CaMgCd2Cl8 (P2/m)

CaMgCd2Cl8 was built from MgCdCl4 (C2/m; itself made from MgCl2 by substitution) by making a 1 + 1 superlattice of Mg and Ca (100) planes ({0001} on the underlying hexagonal axes).

How was it computed?
PBE+D3(BJ): plane-wave DFT (GPAW), gave the structure
PBE0: hybrid DFT (Quantum ESPRESSO), at the PBE+D3(BJ) geometry
SevenNet-0+D3(BJ): machine-learned potential, relaxed for itself

Computing times, on virtual CPUs of a shared server
Method | k-points | One run
PBE+D3(BJ) (GPAW) | 7×4×2 | not given
r2SCAN (Quantum ESPRESSO) | 7×4×2 | 4.9 min on 16 CPUs
PBE0 (Quantum ESPRESSO) | 4×2×1 | 5.5 min on 16 CPUs
SevenNet-0+D3(BJ) | n/a | under 1 s on 1 CPU
One run is the wall time to compute the 12-atom cell from scratch, at fixed geometry with those k-points, plus any analysis of its bands, orbitals and charges, which differs between methods.

What does the calculation predict?
Property | Method and value
Band gap (eV) | PBE+D3(BJ) gives 3.83, PBE0 gives 5.83
Formation energy (eV/atom) | PBE+D3(BJ) gives −1.729, SevenNet-0+D3(BJ) gives −1.777
Volume per atom (Å³) | PBE+D3(BJ) gives 24.76, SevenNet-0+D3(BJ) gives 24.94
Bulk modulus (GPa) | SevenNet-0+D3(BJ) gives 21
Harmonic-mean electron mass (m_e) | PBE+D3(BJ) gives 0.462

In PBE+D3(BJ) the gap is direct in this ordered cell; the valence edge is mainly Cl p; the conduction edge is mainly Cd s and Cl s.

What is known of its stability?
At 0 K, SevenNet-0+D3(BJ) finds no imaginary vibration in a supercell of 48 atoms.

Where are the atoms?
The crystal is monoclinic (P2/m). Its primitive cell in extended XYZ format, in Å:
12
Lattice="3.843 0 0 0 6.6412 -0.0023 0 -2.229 11.6426" pbc="T T T"
Ca 1.922 3.321 -0.001
Mg 0 2.206 5.82
Cl 0 0.086 4.451
Cl 1.922 -1.186 10.15
Cl 0 2.168 1.498
Cl 1.922 1.187 7.176
Cl 1.922 3.225 4.464
Cl 0 2.245 10.142
Cl 1.922 5.598 1.49
Cl 0 4.327 7.19
Cd 0 0 0
Cd 1.922 -1.115 5.821